Crystal record: TiAgB (Cmcm)

TiAgB was modelled from TiCuB (Cmcm) by replacing Cu by Ag.

The geometry is from r2SCAN (500 eV cutoff) under symmetry constraints. Values from the hybrid HSE06, PBEsol and the machine-learned potential PET-OMAD-S follow a separate relaxation.

Computing times, on virtual CPUs of a shared AMD EPYC server
Method | k-points | One run
r2SCAN | 13×12×12 | 85 s on 1 CPU
PBEsol | 13×12×12 | 57 s on 1 CPU
r2SCAN+SOC | 13×12×12 | 1.8 min on 2 CPUs
HSE06 | 11×10×10 | 46 s on 8 CPUs
PET-OMAD-S | n/a | under 1 s on 1 CPU
One run is the wall time to compute the 6-atom cell from scratch, at fixed geometry with those k-points, plus any analysis of its bands, orbitals and charges, which differs between methods.

HSE06 tends to make a metal's bands too wide and its moments too large, so a GGA is often nearer to measurement. The density of states is a broadened average over interpolated bands, and can be 20% or more from the value at the Fermi level itself.

Orthorhombic, Cmcm (No. 63), with a = 3.327 Å, b = 14.841 Å, c = 3.061 Å
B 4c (0, 0.5293, 1/4)
Ti 4c (0, 0.0797, 3/4)
Ag 4c (0, 0.6957, 1/4)

Property | Method and value
Formation energy (eV/atom) | r2SCAN gives −0.519, HSE06 gives −0.525, PBEsol gives −0.554, PET-OMAD-S gives −0.550
Volume per atom (Å³) | r2SCAN gives 12.60, HSE06 gives 12.56, PBEsol gives 12.30, PET-OMAD-S gives 12.32
Bulk modulus (GPa) | PBEsol gives 172, PET-OMAD-S gives 158
Density of states at E_F (states/eV per atom) | r2SCAN gives 0.40, HSE06 gives 0.31, PBEsol gives 0.40
Shear modulus (GPa) | PBEsol gives 113, PET-OMAD-S gives 92
Debye temperature from elasticity (K) | PBEsol gives 554, PET-OMAD-S gives 501
Highest phonon at Γ (cm⁻¹) | r2SCAN gives 846, HSE06 gives 854, PBEsol gives 848, PET-OMAD-S gives 838

It has no band gap in r2SCAN, and the states at the Fermi level are mainly Ti d. It has none in HSE06 either.

At 0 K, r2SCAN finds no imaginary vibration at the zone centre.